Relaxed structures: AgBS2

In AgBS2, every Ag atom was replaced by Cu or Au. Each began in the structure of AgBS2, and the atoms and the lattice relaxed within its symmetry.

AgBS2 (P21), relaxed in LDA (Quantum ESPRESSO):
{"group": "P2_1", "cell": {"a": 4.281, "b": 4.525, "c": 7.038, "beta": 94.14}, "sites": [["Ag", "2a", 0.1894, 0.9715, 0.1567], ["B", "2a", 0.0788, 0.1418, 0.6287], ["S", "2a", 0.2124, 0.3445, 0.4172], ["S", "2a", 0.3005, 0.1999, 0.8499]]}

CuBS2 (P21), relaxed in PBEsol (VASP):
{"group": "P2_1", "cell": {"a": 3.911, "b": 4.635, "c": 6.691, "beta": 90.64}, "sites": [["B", "2a", 0.0643, 0.1365, 0.6356], ["Cu", "2a", 0.2142, 0.9739, 0.1553], ["S", "2a", 0.2135, 0.3165, 0.4011], ["S", "2a", 0.2764, 0.2308, 0.8671]]}

CuBS2 (P21), relaxed in LDA (Quantum ESPRESSO):
{"group": "P2_1", "cell": {"a": 3.86, "b": 4.588, "c": 6.616, "beta": 90.18}, "sites": [["B", "2a", 0.0586, 0.1388, 0.6376], ["Cu", "2a", 0.2147, 0.9731, 0.157], ["S", "2a", 0.2183, 0.3158, 0.4014], ["S", "2a", 0.277, 0.23, 0.8695]]}

AuBS2 (P21), relaxed in LDA (Quantum ESPRESSO):
{"group": "P2_1", "cell": {"a": 4.248, "b": 4.648, "c": 6.854, "beta": 92.38}, "sites": [["Au", "2a", 0.1937, 0.9533, 0.1651], ["B", "2a", 0.045, 0.1599, 0.6348], ["S", "2a", 0.2105, 0.3419, 0.4163], ["S", "2a", 0.3012, 0.2025, 0.8569]]}

AuBS2 (P21), held on the lattice of AgBS2, relaxed in PBEsol (VASP):
{"group": "P2_1", "cell": {"a": 4.363, "b": 4.586, "c": 7.131, "beta": 94.71}, "sites": [["Au", "2a", 0.19, 0.9522, 0.1679], ["B", "2a", 0.0525, 0.16, 0.6351], ["S", "2a", 0.2063, 0.3432, 0.4223], ["S", "2a", 0.3007, 0.2023, 0.8568]]}

AuBS2 (P21), held on the lattice of AgBS2, relaxed in LDA (Quantum ESPRESSO):
{"group": "P2_1", "cell": {"a": 4.278, "b": 4.53, "c": 7.041, "beta": 94.14}, "sites": [["Au", "2a", 0.1905, 0.9572, 0.1679], ["B", "2a", 0.0501, 0.1599, 0.6357], ["S", "2a", 0.2133, 0.3425, 0.4223], ["S", "2a", 0.3032, 0.1981, 0.8575]]}
